Computed properties of In2Ga3Al3P8 (P3m1)

In2Ga3Al3P8 was built from In2Ga3Al3N8 (P3m1; itself made from GaN by substitution) by replacing N by P.

How was it computed?
Structure relaxed by HSE06 in the program VASP. Also run on that structure: G0W0@HSE06 (VASP).

Computing times, on virtual CPUs of a shared Intel Xeon server
Method | k-points | One run
HSE06 (VASP) | 4×4×1 | 6 min on 16 CPUs
r2SCAN (VASP) | 8×8×1 | 3.6 min on 4 CPUs
r2SCAN+rVV10 (VASP) | 8×8×1 | 27 min on 4 CPUs
TASK (VASP) | 8×8×1 | 21 min on 2 CPUs
r2SCANh (VASP) | 5×5×1 | 6.1 min on 16 CPUs
G0W0@HSE06 (VASP) | 3×3×1 | 38 min on 16 CPUs
evGW0@r2SCAN (VASP) | 3×3×1 | 27 min on 16 CPUs
One run is the wall time to compute the 16-atom cell from scratch, at fixed geometry with those k-points, plus any analysis of its bands, orbitals and charges, which differs between methods. Semilocal runs correct the energies, forces and stresses of HSE06 (VASP) for a coarse k-mesh, and a single run's time leaves them out.

The G0W0@HSE06 k-mesh misses a band edge, which was reached by a step of 0.19 eV along the r2SCAN bands. The formation energy's elemental references include orthorhombic P. The HSE06 k-mesh is coarse, which can put its gap about 0.05 eV off.

Where are the atoms?
data_In2Ga3Al3P8
_symmetry_space_group_name_H-M 'P3m1'
_symmetry_Int_Tables_number 156
_cell_length_a 3.929
_cell_length_b 3.929
_cell_length_c 25.909
_cell_angle_alpha 90
_cell_angle_beta 90
_cell_angle_gamma 120
loop_
_atom_site_label
_atom_site_fract_x
_atom_site_fract_y
_atom_site_fract_z
P1 0.3333 0.6667 0.2167
P2 0 0 0.0954
P3 0.3333 0.6667 0.4742
P4 0 0 0.3376
P5 0.3333 0.6667 0.7169
P6 0 0 0.5952
P7 0.3333 0.6667 0.9744
P8 0 0 0.8377
Al1 0.3333 0.6667 0.1249
Al2 0 0 0.5034
Al3 0 0 0.0037
Ga1 0 0 0.2464
Ga2 0.3333 0.6667 0.6251
Ga3 0 0 0.7464
In1 0.3333 0.6667 0.3759
In2 0.3333 0.6667 0.876

What does the calculation predict?
Property | Method and value
Band gap (eV) | HSE06 gives 1.91, G0W0@HSE06 gives 2.11
Formation energy (eV/atom) | HSE06 gives −0.513
Volume per atom (Å³) | HSE06 gives 21.65
Harmonic-mean hole mass (m_e) | HSE06 gives 0.40

In HSE06 the gap is nearly direct; the valence edge is mainly P p. The self-consistent evGW0@r2SCAN in the program VASP gives a band gap of 2.02 eV. PBEsol in the program VASP disagrees on the band gap, giving 1.00 eV. Local-orbital PBEsol+D3 in the program SIESTA disagrees on the band gap, giving 1.05 eV.

What is known of its stability?
At 0 K, the machine-learned potential PET-OMat-S finds no imaginary vibration in a supercell of 64 atoms.